Relaxed structures: Mn2Ge

In Mn2Ge, one Mn atom in 24 (11-fold site) was replaced by Ga, As or Pt. All runs used one cell of 36 atoms, in which the atoms and the lattice relaxed.

Ga substituting for Mn (11-fold site) in Mn2Ge (P63/mmc), 1 in 24, spin-polarized, relaxed in r2SCAN:
{"group": "P-62m", "cell": {"a": 7.379, "c": 10.646}, "sites": [["Ga", "1a", 0, 0, 0], ["Ge", "2e", 0, 0, 0.2586], ["Ge", "3f", 0, 0.3443, 0], ["Ge", "3g", 0, 0.3335, 0.5], ["Ge", "4h", "1/3", "2/3", 0.2506], ["Mn", "1b", 0, 0, 0.5], ["Mn", "2c", "1/3", "2/3", 0], ["Mn", "2d", "1/3", "2/3", 0.5], ["Mn", "6i", 0, 0.3361, 0.254], ["Mn", "6i", 0, 0.6664, 0.3751], ["Mn", "6i", 0, 0.6757, 0.1267]]}

Ga substituting for Mn (11-fold site) in Mn2Ge (P63/mmc), 1 in 24, spin-polarized, relaxed in PBEsol:
{"group": "P-62m", "cell": {"a": 7.126, "c": 10.024}, "sites": [["Ga", "1a", 0, 0, 0], ["Ge", "2e", 0, 0, 0.261], ["Ge", "3f", 0, 0.3457, 0], ["Ge", "3g", 0, 0.3329, 0.5], ["Ge", "4h", "1/3", "2/3", 0.2504], ["Mn", "1b", 0, 0, 0.5], ["Mn", "2c", "1/3", "2/3", 0], ["Mn", "2d", "1/3", "2/3", 0.5], ["Mn", "6i", 0, 0.3358, 0.2507], ["Mn", "6i", 0, 0.6666, 0.3757], ["Mn", "6i", 0, 0.6751, 0.1272]]}

As substituting for Mn (11-fold site) in Mn2Ge (P63/mmc), 1 in 24, spin-polarized, relaxed in r2SCAN:
{"group": "P-62m", "cell": {"a": 7.4, "c": 10.647}, "sites": [["As", "1a", 0, 0, 0], ["Ge", "2e", 0, 0, 0.2618], ["Ge", "3f", 0, 0.3594, 0], ["Ge", "3g", 0, 0.3337, 0.5], ["Ge", "4h", "1/3", "2/3", 0.2504], ["Mn", "1b", 0, 0, 0.5], ["Mn", "2c", "1/3", "2/3", 0], ["Mn", "2d", "1/3", "2/3", 0.5], ["Mn", "6i", 0, 0.3379, 0.2535], ["Mn", "6i", 0, 0.6683, 0.375], ["Mn", "6i", 0, 0.6875, 0.1255]]}

As substituting for Mn (11-fold site) in Mn2Ge (P63/mmc), 1 in 24, spin-polarized, relaxed in PBEsol:
{"group": "P-62m", "cell": {"a": 7.151, "c": 10.022}, "sites": [["As", "1a", 0, 0, 0], ["Ge", "2e", 0, 0, 0.2623], ["Ge", "3f", 0, 0.3579, 0], ["Ge", "3g", 0, 0.333, 0.5], ["Ge", "4h", "1/3", "2/3", 0.2506], ["Mn", "1b", 0, 0, 0.5], ["Mn", "2c", "1/3", "2/3", 0], ["Mn", "2d", "1/3", "2/3", 0.5], ["Mn", "6i", 0, 0.3369, 0.2509], ["Mn", "6i", 0, 0.6668, 0.3755], ["Mn", "6i", 0, 0.6808, 0.1274]]}

Pt substituting for Mn (11-fold site) in Mn2Ge (P63/mmc), 1 in 24, spin-polarized, relaxed in r2SCAN:
{"group": "P-62m", "cell": {"a": 7.399, "c": 10.659}, "sites": [["Ge", "2e", 0, 0, 0.2531], ["Ge", "3f", 0, 0.3406, 0], ["Ge", "3g", 0, 0.3333, 0.5], ["Ge", "4h", "1/3", "2/3", 0.2529], ["Mn", "1b", 0, 0, 0.5], ["Mn", "2c", "1/3", "2/3", 0], ["Mn", "2d", "1/3", "2/3", 0.5], ["Mn", "6i", 0, 0.3354, 0.2536], ["Mn", "6i", 0, 0.665, 0.1265], ["Mn", "6i", 0, 0.6695, 0.3747], ["Pt", "1a", 0, 0, 0]]}

Pt substituting for Mn (11-fold site) in Mn2Ge (P63/mmc), 1 in 24, spin-polarized, relaxed in PBEsol:
{"group": "P-62m", "cell": {"a": 7.136, "c": 10.014}, "sites": [["Ge", "2e", 0, 0, 0.2556], ["Ge", "3f", 0, 0.3427, 0], ["Ge", "3g", 0, 0.3331, 0.5], ["Ge", "4h", "1/3", "2/3", 0.2495], ["Mn", "1b", 0, 0, 0.5], ["Mn", "2c", "1/3", "2/3", 0], ["Mn", "2d", "1/3", "2/3", 0.5], ["Mn", "6i", 0, 0.3364, 0.2528], ["Mn", "6i", 0, 0.6646, 0.1282], ["Mn", "6i", 0, 0.6675, 0.3755], ["Pt", "1a", 0, 0, 0]]}
